Relaxed structures: Mg3Y3PdGa2

One point defect at a time was put into Mg3Y3PdGa2: Pd-on-Mg antisite; Mg-on-Ga antisite; Y interstitial. The perfect cell has 27 atoms. Its lattice was held, and the atoms relaxed.

A neutral Pd-on-Mg antisite in Mg3Y3PdGa2 (P31m), 27-atom cell, relaxed in r2SCAN:
27
Lattice="-3.6696 6.356 -4.2963 7.3393 0 -4.2963 -3.6696 -6.356 -4.2963" pbc="T T T"
Mg -0.886 -1.435 -10.746
Mg 1.685 0.05 -10.746
Y -2.985 0.023 -8.641
Y 1.472 2.596 -8.641
Y 1.545 -2.675 -8.546
Pd 0.031 -0.053 -8.543
Ga -3.656 2.103 -6.462
Ga 0.006 4.218 -6.462
Pd 2.717 -4.707 -6.433
Ga 0 -4.235 -6.429
Ga -3.675 -2.111 -6.444
Ga 3.668 -2.118 -6.429
Mg -0.885 -1.538 -6.417
Mg 1.775 -0.002 -6.417
Mg -0.876 1.518 -6.397
Ga 3.666 2.127 -6.444
Y 1.564 -2.709 -4.335
Y -3.067 -0.003 -4.307
Pd 0.005 -0.008 -4.298
Y 1.537 2.655 -4.307
Y -2.155 3.733 -4.311
Y -2.22 -3.762 -4.235
Y 4.368 0.042 -4.235
Mg -0.874 -1.538 -2.169
Mg 1.768 -0.012 -2.169
Mg -0.878 1.521 -2.208
Pd 0.02 -0.034 -0.047

A neutral Pd-on-Mg antisite in Mg3Y3PdGa2 (P31m), 27-atom cell, relaxed in PBEsol:
27
Lattice="-3.6376 6.3005 -4.2549 7.2752 0 -4.2549 -3.6376 -6.3005 -4.2549" pbc="T T T"
Mg -0.882 -1.427 -10.644
Mg 1.677 0.051 -10.644
Y -2.952 0.025 -8.56
Y 1.454 2.569 -8.56
Y 1.531 -2.652 -8.467
Pd 0.025 -0.043 -8.467
Pd 2.695 -4.668 -6.372
Ga 0.013 -4.201 -6.366
Ga -3.644 -2.086 -6.385
Ga 3.631 -2.112 -6.366
Mg -0.877 -1.531 -6.355
Mg 1.765 -0.006 -6.355
Ga -3.624 2.083 -6.399
Ga 3.629 2.113 -6.385
Ga 0.008 4.18 -6.399
Mg -0.87 1.506 -6.339
Y 1.55 -2.685 -4.288
Y -3.038 -0.004 -4.263
Pd 0.005 -0.009 -4.254
Y 1.522 2.629 -4.263
Y -2.138 3.704 -4.271
Y -2.203 -3.73 -4.195
Y 4.332 0.043 -4.195
Mg -0.874 1.515 -2.182
Mg -0.87 -1.53 -2.145
Mg 1.76 -0.012 -2.145
Pd 0.013 -0.022 -0.042

A neutral Mg-on-Ga antisite in Mg3Y3PdGa2 (P31m), 27-atom cell, relaxed in r2SCAN:
{"group": "R3", "cell": {"a": 12.712, "c": 12.889}, "sites": [["Ga", "3a", 0, 0, 0.1633], ["Ga", "3a", 0, 0, 0.5022], ["Ga", "9b", 0.0029, 0.3355, 0.4999], ["Mg", "3a", 0, 0, 0.8339], ["Mg", "9b", 0.0746, 0.5861, 0.5017], ["Mg", "9b", 0.0796, 0.587, 0.1665], ["Mg", "9b", 0.0809, 0.8288, 0.1655], ["Pd", "9b", 0.0009, 0.6692, 0.3335], ["Y", "9b", 0.1892, 0.4631, 0.6718], ["Y", "9b", 0.1898, 0.4637, 0.3279], ["Y", "9b", 0.1941, 0.0563, 0.3335]]}

A neutral Mg-on-Ga antisite in Mg3Y3PdGa2 (P31m), 27-atom cell, relaxed in PBEsol:
{"group": "R3", "cell": {"a": 12.601, "c": 12.765}, "sites": [["Ga", "3a", 0, 0, 0.4964], ["Ga", "3a", 0, 0, 0.8358], ["Ga", "9b", 0.0026, 0.3352, 0.8332], ["Mg", "3a", 0, 0, 0.1673], ["Mg", "9b", 0.0747, 0.5856, 0.835], ["Mg", "9b", 0.0798, 0.8266, 0.8334], ["Mg", "9b", 0.0812, 0.5853, 0.1653], ["Pd", "9b", 0.0011, 0.6692, 0.6668], ["Y", "9b", 0.1895, 0.4631, 0.0049], ["Y", "9b", 0.1898, 0.4637, 0.6615], ["Y", "9b", 0.1939, 0.0563, 0.6667]]}
